Crystal record: Ga3PBiSb (Cm)

Ga3PBiSb was derived from In3PAsSb (Cm; itself made from InP by substitution) by replacing In by Ga, then replacing As by Bi.

Method
PBEsol: plane-wave DFT (VASP), gave the structure
MACE-MPA-0: machine-learned potential, relaxed for itself

Computing times, on virtual CPUs of a shared server
Method | k-points | One run
PBEsol (VASP) | 9×9×7 | 3.1 min on 8 CPUs
MACE-MPA-0 | n/a | under 1 s on 1 CPU
One run is the wall time to compute the 6-atom cell from scratch, at fixed geometry with those k-points, plus any analysis of its bands, orbitals and charges, which differs between methods.

The density of states is a broadened average over interpolated bands, and can be 20% or more from the value at the Fermi level itself. The orbitals' densities at the program's own Fermi level add up to more than the PBEsol density of states. Two such values in three are over 10% too low, and some by half. The formation energy's elemental references include orthorhombic P.

Properties
Property | PBEsol | MACE-MPA-0
Formation energy (eV/atom) | −0.110 | −0.157
Volume per atom (Å³) | 26.31 | 27.21
Bulk modulus (GPa) | n/a | 51
Density of states at E_F (states/eV per atom) | 0.03 | n/a

It has no band gap in PBEsol.

Stability
At 0 K, MACE-MPA-0 finds no imaginary vibration in a supercell of 48 atoms.

Structure
The crystal is monoclinic, Cm (No. 8), with a = 13.951 Å, b = 4.202 Å, c = 5.956 Å, β = 115.3°. Its sites are P 2a (0.4991, 0, 0.246); Bi 2a (0.1657, 0, 0.919); Ga 2a (0.9963, 0, 0.033), 2a (0.3512, 0, 0.340), 2a (0.6526, 0, 0.626); Sb 2a (0.8351, 0, 0.587).